Trigonal Nb2TaCN2 from first principles

This crystal was built from Nb2WCN2 (P3m1; itself made from NbN by substitution) by replacing W by Ta.

We optimised the atoms and lattice with plane-wave PBEsol in VASP, keeping the symmetry. For comparison we relaxed it with the machine-learned potential MACE-MPA-0.

Computing times, on virtual CPUs of a shared server
Method | k-points | One run
PBEsol (VASP) | 14×14×4 | not given
r2SCAN (Quantum ESPRESSO) | 14×14×4 | 7.6 min on 4 CPUs
MACE-MPA-0 | n/a | under 1 s on 1 CPU
One run is the wall time to compute the 6-atom cell from scratch, at fixed geometry with those k-points, plus any analysis of its bands, orbitals and charges, which differs between methods.

The formation energy's elemental references include diamond-cubic C. The plasma energy is the unscreened one, from the bands' slopes on the Fermi surface, which was sampled on a fine grid of its own, and not on the k-mesh. It is not the plasmon's energy, which is shifted by transitions between bands. Among metals that have been measured, Drude fits to optical data mostly come within 10% of such values for simple and noble metals. They are up to about 40% lower for transition metals and their compounds, and lower still for strongly correlated ones. The mean over directions is a root mean square, and can be far from the value in any one direction: here the values in the basal plane and along c differ by a factor of up to 2.1. Spin-orbit coupling can matter with Ta: in tests on metals with 5d elements, it lowered the plasma energy by 5% typically and 17% at most. The product ρλ of resistivity and mean free path follows from the Fermi surface alone, which was sampled on a fine grid of its own, and not on the k-mesh. It assumes one mean free path λ for all electrons, and gives neither ρ nor λ by itself. The smaller it is, the less resistivity a thin film's or wire's surfaces add. As a guide to real films it is rough: among metals that have been measured, fits to resistivity against thickness match it for some, and are larger for most, at times tenfold. The mean over directions is a harmonic one, and can be far from the value in any one direction: here the values in the basal plane and along c differ by a factor of up to 3.1. Spin-orbit coupling can matter with Ta: in tests on W and Pt, it raised ρλ by 10 to 25%.

Formation energy (eV/atom): PBEsol gives −1.027, MACE-MPA-0 gives −0.765
Volume per atom (Å³): PBEsol gives 10.84, MACE-MPA-0 gives 11.18
Drude plasma energy (mean over directions), in eV: PBEsol gives 3.87
Resistivity times mean free path, ρλ (mean over directions), in 10⁻¹⁶ Ω m²: PBEsol gives 14.1

It has no band gap in PBEsol, and the states at the Fermi level are mainly Nb d and Ta d. All-electron PW91 in the program Elk has no result, as it failed a test of convergence.

At 0 K, MACE-MPA-0 finds no imaginary vibration in a supercell of 24 atoms.

The crystal is trigonal (P3m1). Its primitive cell in fractional coordinates:
a, b, c = 2.963, 2.963, 8.552 Å; α, β, γ = 90°, 90°, 120°
C 0.6667 0.3333 0.333
N 0.6667 0.3333 0.9972
N 0.6667 0.3333 0.6702
Nb 0 0 0.4989
Nb 0 0 0.8327
Ta 0 0 0.168